Crystal record: Er4Ni2B5 (Pmm2)

The starting structure is that of Er4Ni2C5 (Pmm2), with C replaced by B.

VASP relaxed the atoms and the lattice in PBE, with PBE PAW potentials (B, Ni_pv, Er_3), a 520 eV cutoff, Gaussian smearing of 0.1 eV and 7×2×7 k-points along the computed cell's own vectors. The spins are collinear and spin–orbit coupling is left out, so no moment has an orbital part. An atom's moment is the part within a sphere round it, so the atoms' moments needn't add up to the cell's.

Computing times, on virtual CPUs of a shared Intel Xeon server
Method | k-points | Work | Runs | Total CPU time
PBE (VASP) | 7×2×7 | 1 cell of 11 atoms, relaxed | 8 | 4.2 h
A total includes any relaxation, mostly from another method's geometry, and further runs for band edges, spin states, other properties or references, whose cells and meshes can differ.

The 4f electrons of Er are frozen in the core, as in Er³⁺, so no computed moment includes theirs. By Hund's rules the free ion has 9 μB, from spin and orbit together, and a crystal's field can lower that. The PBE formation energy is against the pure elements, each relaxed by the same method, and has no fitted corrections. In a test on known compounds, such values lay typically 0.05 eV per atom from measured enthalpies, and over 0.18 in one case of ten. It doesn't show whether the crystal is stable against other compounds.

The crystal is orthorhombic (Pmm2). Its 11-atom cell in POSCAR format:
Er4Ni2B5
1.0
3.7935 0 0
0 11.9646 0
0 0 3.7806
B Ni Er
5 2 4
Direct
0 0.2375 0.0199
0 0.7625 0.0199
0 0.3418 0.7547
0 0.6582 0.7547
0.5 0 0.5808
0 0.3938 0.2663
0 0.6062 0.2663
0.5 0.2108 0.5107
0.5 0.7892 0.5107
0.5 0.5 0.7626
0 0 0.052

Spin moments in μB, without the 4f electrons of Er, in the same order of atoms:
PBE: 0.00 0.00 0.00 0.00 0.00 0.00 0.00 0.00 0.00 0.00 0.00

Net spin moment of the 11-atom cell, without the 4f electrons of Er: PBE gives 0.00 μB
Formation energy: PBE gives −0.232 eV/atom
Volume: PBE gives 15.60 Å³ per atom

In PBE the state given has no atom with a moment of 0.1 μB or more, and no gap or one of under 0.1 eV. Its spins started with sizes of 1.5 μB on Ni. The crystal was first relaxed from a start with parallel spins, and two other patterns of signs were then tried at that geometry. Both ended with much the same moments as the first. An order that wasn't tried may lie lower. The relaxation kept the symmetry of the atoms and their starting spins. Any distortions of under 0.02 Å were then averaged out.